Relaxed structures: BP

In BP, a fraction x of the B atoms was replaced by Al. Every composition used one cell of 8 atoms with 4 of these sites, and the atoms and the lattice relaxed.

AlBP2 (P-4m2), relaxed in LDA (Quantum ESPRESSO):
{"group": "P-4m2", "cell": {"a": 3.447, "c": 5.18}, "sites": [["Al", "1a", 0, 0, 0], ["B", "1c", 0.5, 0.5, 0.5], ["P", "2g", 0, 0.5, 0.2931]]}

Al3BP4 (P-43m), relaxed in LDA (Quantum ESPRESSO):
{"group": "P-43m", "cell": {"a": 5.205}, "sites": [["Al", "3d", 0, 0, 0.5], ["B", "1b", 0.5, 0.5, 0.5], ["P", "4e", 0.2746, 0.2746, 0.2746]]}
